Computed properties of Sc3Hf2ZrN6 (C2/m)

The starting structure is a calculated one from the Alexandria database (agm004620186).

Method
Our DFT code relaxed the cell in r2SCAN, with our DFT code's soft PAW datasets, plane waves to 500 eV, Gaussian smearing of 0.1 eV. A copy was also relaxed with PBEsol (our DFT code) and the machine-learned potential PET-OMat-S.

Computing times, on virtual CPUs of a shared AMD EPYC server
Method | k-points | One run
r2SCAN (our DFT code) | 7×7×6 | 1.7 min on 1 CPU
r2SCAN (VASP) | 7×7×6 | not given
PBEsol (our DFT code) | 7×7×6 | 72 s on 1 CPU
r2SCAN+SOC (our DFT code) | 7×7×6 | 92 s on 4 CPUs
TM (VASP) | 7×7×6 | not given
HSE06 (our DFT code) | 7×7×6 | 75 s on 8 CPUs
HSEsol (our DFT code) | 7×7×6 | 66 s on 8 CPUs
PET-OMat-S | n/a | under 1 s on 1 CPU
One run is the wall time to compute the 12-atom cell from scratch, at fixed geometry with those k-points, plus any analysis of its bands, orbitals and charges, which differs between methods.

The density of states is a broadened average over interpolated bands, and can be 20% or more from the value at the Fermi level itself.

Properties
Property | r2SCAN | PBEsol | PET-OMat-S
Formation energy (eV/atom) | −2.116 | −2.051 | −1.958
Volume per atom (Å³) | 11.55 | 11.32 | 11.66
Bulk modulus (GPa) | n/a | 243 | 219
Density of states within 0.4 eV of E_F (states/eV per atom) | 0.24 | 0.24 | n/a
Shear modulus (GPa) | n/a | 180 | 156
Debye temperature from elasticity (K) | n/a | 688 | 643
Highest phonon at Γ (cm⁻¹) | n/a | 588 | 571

It has no band gap in r2SCAN, and the states at the Fermi level are mainly Sc d, Hf d and Zr d. It has none in HSE06 or HSEsol either.

Stability
At 0 K, PBEsol finds no imaginary vibration at the zone centre.

Structure
The crystal is monoclinic (C2/m). Its primitive cell in fractional coordinates:
a, b, c = 5.536, 5.536, 5.538 Å; α, β, γ = 99.59°, 99.59°, 119.99°
N 0.2448 0.2448 0.747
N 0.7552 0.7552 0.253
N 0.08 0.4177 0.2532
N 0.92 0.5823 0.7468
N 0.5823 0.92 0.7468
N 0.4177 0.08 0.2532
Sc 0 0 0
Sc 0.6666 0.3334 0
Sc 0.3334 0.6666 0
Zr 0.5 0.5 0.5
Hf 0.833 0.167 0.5
Hf 0.167 0.833 0.5